Computed properties of AlHfZn (I4mm)

This crystal was derived from MgHfZn (I4mm) by replacing Mg by Al.

How was it computed?
Our DFT code relaxed the cell in r2SCAN, with our DFT code's soft PAW datasets, plane waves to 500 eV, Gaussian smearing of 0.1 eV. A copy was also relaxed with the hybrid HSE06 (our DFT code).

Computing times, on virtual CPUs of a shared AMD EPYC server
Method | k-points | One run
r2SCAN (our DFT code) | 12×12×12 | 50 s on 1 CPU
OFR2 (VASP) | 12×12×12 | not given
r2SCAN+rVV10 (our DFT code) | 12×12×12 | 29 s on 1 CPU
HSE06 (our DFT code) | 10×10×10 | 45 s on 4 CPUs
One run is the wall time to compute the 3-atom cell from scratch, at fixed geometry with those k-points, plus any analysis of its bands, orbitals and charges, which differs between methods.

The plasma energy is the unscreened one, from the bands' slopes on the Fermi surface, which was sampled on a fine grid of its own, and not on the k-mesh. It is not the plasmon's energy, which is shifted by transitions between bands. Among metals that have been measured, Drude fits to optical data mostly come within 10% of such values for simple and noble metals. They are up to about 40% lower for transition metals and their compounds, and lower still for strongly correlated ones. The mean over directions is a root mean square, and can be far from the value in any one direction: here the values in the basal plane and along c differ by a factor of up to 1.7. Spin-orbit coupling can matter with Hf: in tests on metals with 5d elements, it lowered the plasma energy by 5% typically and 17% at most. The resistivity is only the part that phonons cause in a perfect, ordered crystal, by the Boltzmann equation with harmonic phonons and no thermal expansion. In tests, half of 74 compounds measured 1.1 to 2 times r2SCAN's value, or 1.2 to 2.1 times PBEsol's, in part from their defects. A quarter measured more, carbides often several times as much, and a few about a third less than was computed. Spin-orbit coupling is left out, and can matter with Hf: in tests with Ta, W, Re, Ir and Pt, leaving it out put the resistivity 4 to 36% low. The mean over directions is the inverse of the mean conductivity, and is near a polycrystal's value. HSE06 tends to make a metal's bands too wide and its moments too large, so a GGA is often nearer to measurement.

What does the calculation predict?
Property | r2SCAN | HSE06
Formation energy (eV/atom) | −0.240 | −0.205
Volume per atom (Å³) | 16.91 | 17.41
Resistivity from phonons at 300 K (mean over directions), in μΩ cm | 17.9 | n/a
Drude plasma energy (mean over directions), in eV | 5.13 | n/a

It has no band gap in r2SCAN. It has none in HSE06 either.

What is known of its stability?
At 0 K, r2SCAN finds no imaginary vibration in a supercell of 192 atoms.

Where are the atoms?
data_AlHfZn
_symmetry_space_group_name_H-M 'I4mm'
_symmetry_Int_Tables_number 107
_cell_length_a 3.027
_cell_length_b 3.027
_cell_length_c 11.075
_cell_angle_alpha 90
_cell_angle_beta 90
_cell_angle_gamma 90
loop_
_atom_site_label
_atom_site_fract_x
_atom_site_fract_y
_atom_site_fract_z
Al1 0 0 0.0017
Zn1 0 0 0.3571
Hf1 0 0 0.681